Co3IrPt8 (C2/m)

This crystal was modelled from RhPt2 (Immm) by replacing Rh by Ir, then replacing 75% of the Ir by Co in an ordered pattern.

Method
Structure relaxed by PBEsol in a DFT program. Relaxed separately: the hybrid HISS and the machine-learned potential MACE-MPA-0.

Computing times, on virtual CPUs of a shared AMD EPYC server
Method | k-points | One run
PBEsol | 7×6×6 | 83 s on 2 CPUs
r2SCAN | 7×6×6 | 2.1 min on 2 CPUs
HISS | 7×6×6 | 3.7 min on 16 CPUs
MACE-MPA-0 | n/a | under 1 s on 1 CPU
PBEsol+DMFT (w2dynamics) | 8×6×6 | not given
One run is the wall time to compute the 12-atom cell from scratch, at fixed geometry with those k-points, plus any analysis of its bands, orbitals and charges, which differs between methods. DMFT's k-points and times are for primitive cells, which can have fewer atoms, and one run covers its bands and all the iterations of its loop.

HISS tends to make a metal's bands too wide and its moments too large, so a GGA is often nearer to measurement. HISS is a doubly range-separated hybrid on PBE, with exact exchange only at middle range. Bulk Co3IrPt8 was computed with parallel spins. At its relaxed geometry under PBEsol, the lower of two antiparallel starts ends about 45 meV per magnetic atom higher, and no other order was tried.

Properties
Formation energy (eV/atom): PBEsol gives −0.022, MACE-MPA-0 gives −0.028
Spin moment per atom (μB): PBEsol gives 0.71, HISS gives 0.80
Volume per atom (Å³): PBEsol gives 14.00, HISS gives 14.54, MACE-MPA-0 gives 14.56
Bulk modulus (GPa): PBEsol gives 275, MACE-MPA-0 gives 259

It has no band gap in PBEsol, and the states at the Fermi level are mainly Pt d and Co d. It has none in HISS either. Dynamical mean-field theory (PBEsol+DMFT in w2dynamics; U = 7.3 eV and J = 0.88 eV on Co d) describes the paramagnet at 600 K. Such results depend on U and J. The paramagnet is a metal whose quasiparticles are damped, so its mass enhancement is rough. It has a mass enhancement of 2.3 and unscreened d moments of up to 1.4 μB.

Stability
At 0 K, PBEsol finds no imaginary vibration at the zone centre. Its PBEsol energy of mixing from IrPt2 and CoPt2 in the Immm structure is −9 meV/atom.

Structure
The crystal is monoclinic (C2/m). Its primitive cell in extended XYZ format, in Å:
12
Lattice="-2.7023 3.7967 0 4.0553 1.8997 -4.0924 -4.0553 -1.8997 -4.0924" pbc="T T T"
Co 1.337 5.687 -4.092
Co 1.352 1.899 -4.092
Co -1.335 1.908 -4.092
Ir -4.054 1.898 -4.092
Pt -1.364 1.884 -1.328
Pt 0.001 3.797 -5.403
Pt 0.013 0.014 -5.42
Pt -2.703 -0.001 -5.44
Pt 0.013 0.014 -2.765
Pt -2.703 -0.001 -2.745
Pt -1.364 1.884 -6.857
Pt 0.001 3.797 -2.781